Relaxed structures: Hf2CoAl8

One point defect at a time was put into Hf2CoAl8: Al vacancy (site 1 of 3); Al vacancy (site 2 of 3); Al vacancy (site 3 of 3). The perfect cell has 33 atoms. Its lattice was held, and the atoms relaxed.

Hf2CoAl8 (P4/mmm), relaxed in r2SCAN:
{"group": "P4/mmm", "cell": {"a": 4.079, "c": 10.657}, "sites": [["Al", "2e", 0, 0.5, 0.5], ["Al", "2h", 0.5, 0.5, 0.3086], ["Al", "4i", 0, 0.5, 0.1206], ["Co", "1a", 0, 0, 0], ["Hf", "2g", 0, 0, 0.3111]]}

A neutral Al vacancy (site 1 of 3) in Hf2CoAl8 (P4/mmm), 33-atom cell, relaxed in r2SCAN:
{"group": "P2/m", "cell": {"a": 5.768, "b": 10.657, "c": 9.121, "beta": 108.43}, "sites": [["Al", "1b", 0, 0.5, 0], ["Al", "2i", 0, 0.121, 0], ["Al", "2j", 0.5, 0.1224, 0], ["Al", "2l", 0.5, 0.3094, 0.5], ["Al", "2n", 0.1728, 0.5, 0.3352], ["Al", "2n", 0.3366, 0.5, 0.6732], ["Al", "4o", 0.164, 0.1209, 0.332], ["Al", "4o", 0.173, 0.3124, 0.8362], ["Al", "4o", 0.3338, 0.1209, 0.6669], ["Co", "1c", 0, 0, 0.5], ["Co", "2m", 0.3331, 0, 0.1656], ["Hf", "2k", 0, 0.3117, 0.5], ["Hf", "4o", 0.3302, 0.3099, 0.1684]]}

A neutral Al vacancy (site 1 of 3) in Hf2CoAl8 (P4/mmm), 33-atom cell, relaxed in PBEsol:
{"group": "P2/m", "cell": {"a": 5.754, "b": 10.648, "c": 9.097, "beta": 108.43}, "sites": [["Al", "1b", 0, 0.5, 0], ["Al", "2i", 0, 0.1215, 0], ["Al", "2j", 0.5, 0.1228, 0], ["Al", "2l", 0.5, 0.3096, 0.5], ["Al", "2n", 0.1725, 0.5, 0.3352], ["Al", "2n", 0.3368, 0.5, 0.6744], ["Al", "4o", 0.1637, 0.1214, 0.3319], ["Al", "4o", 0.1742, 0.3135, 0.8368], ["Al", "4o", 0.3339, 0.1214, 0.6668], ["Co", "1c", 0, 0, 0.5], ["Co", "2m", 0.333, 0, 0.1655], ["Hf", "2k", 0, 0.3121, 0.5], ["Hf", "4o", 0.3297, 0.31, 0.1686]]}

A neutral Al vacancy (site 2 of 3) in Hf2CoAl8 (P4/mmm), 33-atom cell, relaxed in r2SCAN:
{"group": "Cmm2", "cell": {"a": 5.768, "b": 17.305, "c": 10.657}, "sites": [["Al", "2b", 0, 0.5, 0.6937], ["Al", "4c", 0.25, 0.25, 0.1202], ["Al", "4c", 0.25, 0.25, 0.4996], ["Al", "4c", 0.25, 0.25, 0.879], ["Al", "4e", 0, 0.1648, 0.3086], ["Al", "4e", 0, 0.1662, 0.6889], ["Al", "8f", 0.246, 0.4183, 0.1244], ["Al", "8f", 0.2467, 0.418, 0.496], ["Al", "8f", 0.2489, 0.0834, 0.8813], ["Co", "2a", 0, 0, 0.0004], ["Co", "4e", 0, 0.3334, 0], ["Hf", "2a", 0, 0, 0.3103], ["Hf", "2a", 0, 0, 0.6893], ["Hf", "4e", 0, 0.3312, 0.3099], ["Hf", "4e", 0, 0.3337, 0.6889]]}

A neutral Al vacancy (site 2 of 3) in Hf2CoAl8 (P4/mmm), 33-atom cell, relaxed in PBEsol:
{"group": "Cmm2", "cell": {"a": 5.754, "b": 17.261, "c": 10.648}, "sites": [["Al", "2b", 0, 0.5, 0.6936], ["Al", "4c", 0.25, 0.25, 0.1204], ["Al", "4c", 0.25, 0.25, 0.4997], ["Al", "4c", 0.25, 0.25, 0.8784], ["Al", "4e", 0, 0.1649, 0.3089], ["Al", "4e", 0, 0.1661, 0.6885], ["Al", "8f", 0.2451, 0.4185, 0.1253], ["Al", "8f", 0.2456, 0.4183, 0.4955], ["Al", "8f", 0.2487, 0.0835, 0.8811], ["Co", "2a", 0, 0, 0.0009], ["Co", "4e", 0, 0.3335, 0.0001], ["Hf", "2a", 0, 0, 0.3104], ["Hf", "2a", 0, 0, 0.689], ["Hf", "4e", 0, 0.331, 0.31], ["Hf", "4e", 0, 0.3338, 0.6887]]}

A neutral Al vacancy (site 3 of 3) in Hf2CoAl8 (P4/mmm), 33-atom cell, relaxed in r2SCAN:
32
Lattice="4.0789 4.0789 0 -4.0789 8.1578 0 0 0 10.6569" pbc="T T T"
Co 0 8.158 0.013
Al -1.984 3.998 1.266
Al 2.039 4.079 1.259
Al -0.037 6.129 1.281
Al -2.095 8.239 1.266
Al 0.037 10.187 1.281
Al 2.003 2.036 3.255
Hf 0.011 4.102 3.292
Al -2.039 6.118 3.293
Al 2.076 6.122 3.255
Hf 0 8.158 3.286
Hf -0.011 12.214 3.292
Al 0 2.039 5.297
Al -2.032 4.079 5.317
Al 2.039 4.079 5.322
Al 0.018 6.119 5.321
Al -2.047 8.158 5.317
Al -0.018 10.197 5.321
Al -2.039 6.118 7.338
Hf 0 8.158 7.343
Al 2.027 2.037 7.38
Hf 0.009 4.063 7.361
Hf 4.07 4.095 7.361
Al 2.052 6.121 7.38
Al -2.033 4.088 9.374
Al 2.039 4.079 9.379
Al 0.002 6.144 9.358
Al -2.046 8.149 9.374
Al -0.002 10.171 9.358
Al 0 2.039 9.715
Co 0.002 4.188 10.611
Co -0.002 12.128 10.611

A neutral Al vacancy (site 3 of 3) in Hf2CoAl8 (P4/mmm), 33-atom cell, relaxed in PBEsol:
32
Lattice="4.0684 4.0684 0 -4.0684 8.1368 0 0 0 10.6475" pbc="T T T"
Co 0 8.137 0.014
Al -1.976 3.967 1.266
Al 2.034 4.068 1.261
Al -0.053 6.115 1.286
Al -2.093 8.238 1.266
Al 0.053 10.159 1.286
Al 1.993 2.033 3.248
Al 2.076 6.103 3.248
Hf 0.011 4.091 3.292
Al -2.034 6.103 3.292
Hf 0 8.137 3.285
Hf -0.011 12.182 3.292
Al 0 2.034 5.294
Al -2.026 4.068 5.311
Al 2.034 4.068 5.317
Al 0.021 6.102 5.315
Al -2.043 8.138 5.311
Al -0.021 10.172 5.315
Al -2.034 6.103 7.327
Hf 0 8.137 7.331
Al 2.018 2.031 7.375
Hf 0.01 4.053 7.353
Hf 4.059 4.083 7.353
Al 2.051 6.106 7.375
Al 0.008 6.132 9.343
Al -0.008 10.142 9.343
Al -2.027 4.088 9.359
Al 2.034 4.068 9.363
Al -2.042 8.117 9.359
Al 0 2.034 9.731
Co 0.003 4.18 10.604
Co -0.003 12.093 10.604
